Relaxed structures: HfSiC2

In strained HfSiC2, one Si atom in 8 was replaced by Ga, Sb or Bi. All runs used one cell of 32 atoms, in which the atoms and the lattice normal to the strained plane relaxed.

Ga substituting for Si in HfSiC2 (Cmc21), under +1.5% of biaxial strain in the (10-10) plane (on the ordered crystal's own axes), 1 in 8, relaxed in PBEsol:
32
Lattice="-3.3959 -0.0015 -5.756 3.3959 -0.0015 -5.756 -3.3959 -10.8727 -0.0028" pbc="T T T"
Si -1.698 -4.744 -10.557
Si -3.429 -10.183 -9.608
C -3.395 -8.311 -9.575
C -1.698 -10.716 -8.636
Hf -1.698 -7.523 -8.635
C -1.698 -5.28 -8.631
Hf -1.698 -2.06 -8.644
Si -3.396 -4.734 -7.677
Si 0 -4.734 -7.677
C -0.004 -2.867 -7.695
Ga -5.094 -10.257 -6.707
Si -1.698 -10.186 -6.683
C -1.698 -8.313 -6.705
C -5.094 -8.231 -6.698
Hf -3.391 -7.515 -5.755
Hf -0.005 -7.515 -5.755
C -3.389 -5.267 -5.757
C -0.007 -5.267 -5.757
Hf -3.402 -2.062 -5.758
Hf 0.007 -2.062 -5.758
C -3.287 -10.742 -5.702
C -0.109 -10.742 -5.702
Si -1.698 -4.725 -4.801
C -1.698 -2.858 -4.819
C 1.698 -2.888 -4.815
Si -3.363 -10.181 -3.852
C -3.397 -8.309 -3.819
C -1.698 -10.739 -3
Hf -1.698 -7.509 -2.88
C -1.698 -5.261 -2.882
Hf -1.698 -2.073 -2.881
C 0.004 -2.866 -1.939

Sb substituting for Si in HfSiC2 (Cmc21), under +1.5% of biaxial strain in the (10-10) plane (on the ordered crystal's own axes), 1 in 8, relaxed in PBEsol:
32
Lattice="-3.3959 -0.0013 -5.7959 3.3959 -0.0013 -5.7959 -3.3959 -10.8727 -0.0024" pbc="T T T"
Si -1.698 -4.76 -10.624
Si -3.414 -10.146 -9.668
C -3.406 -8.287 -9.662
C -1.698 -10.673 -8.695
Hf -1.698 -7.541 -8.697
C -1.698 -5.293 -8.689
Hf -1.698 -2.149 -8.704
C 0.013 -2.874 -7.763
Si -3.399 -4.735 -7.742
Si 0.003 -4.735 -7.742
Sb -5.094 -10.293 -6.743
Si -1.698 -10.147 -6.741
C -1.698 -8.284 -6.737
C -5.094 -8.169 -6.741
Hf -3.374 -7.449 -5.788
Hf -0.022 -7.449 -5.788
C -3.383 -5.226 -5.798
C -0.013 -5.226 -5.798
Hf -3.405 -2.18 -5.796
Hf 0.009 -2.18 -5.796
C -3.241 -10.784 -5.713
C -0.155 -10.784 -5.713
Si -1.698 -4.715 -4.825
C -1.698 -2.853 -4.819
C 1.698 -2.916 -4.834
Si -3.377 -10.145 -3.872
C -3.386 -8.285 -3.866
C -1.698 -10.763 -3.064
Hf -1.698 -7.475 -2.921
C -1.698 -5.26 -2.904
Hf -1.698 -2.065 -2.897
C -0.013 -2.872 -1.967

Bi substituting for Si in HfSiC2 (Cmc21), under +1.5% of biaxial strain in the (10-10) plane (on the ordered crystal's own axes), 1 in 8, relaxed in PBEsol:
32
Lattice="-3.3959 -0.0021 -5.8483 3.3959 -0.0021 -5.8483 -3.3959 -10.8727 -0.0037" pbc="T T T"
Si -1.698 -4.796 -10.72
Si -3.434 -10.168 -9.761
C -3.41 -8.303 -9.763
C -1.698 -10.684 -8.765
Hf -1.698 -7.595 -8.772
C -1.698 -5.338 -8.764
Hf -1.698 -2.158 -8.81
Si -3.397 -4.729 -7.819
Si 0.001 -4.729 -7.819
C 0.006 -2.867 -7.835
Bi -5.094 -10.217 -6.791
Si -1.698 -10.178 -6.774
C -1.698 -8.312 -6.795
C -5.094 -7.932 -6.815
C -3.365 -5.201 -5.857
C -0.031 -5.201 -5.857
Hf -3.348 -7.414 -5.829
Hf -0.048 -7.414 -5.829
Hf -3.428 -2.214 -5.844
Hf 0.032 -2.214 -5.844
C -3.167 -10.864 -5.712
C -0.229 -10.864 -5.712
Si -1.698 -4.678 -4.873
C 1.698 -2.97 -4.862
C -1.698 -2.815 -4.863
Si -3.358 -10.166 -3.913
C -3.382 -8.301 -3.915
C -1.698 -10.815 -3.153
Hf -1.698 -7.44 -2.978
C -1.698 -5.226 -2.957
Hf -1.698 -2.066 -2.926
C -0.006 -2.865 -1.987
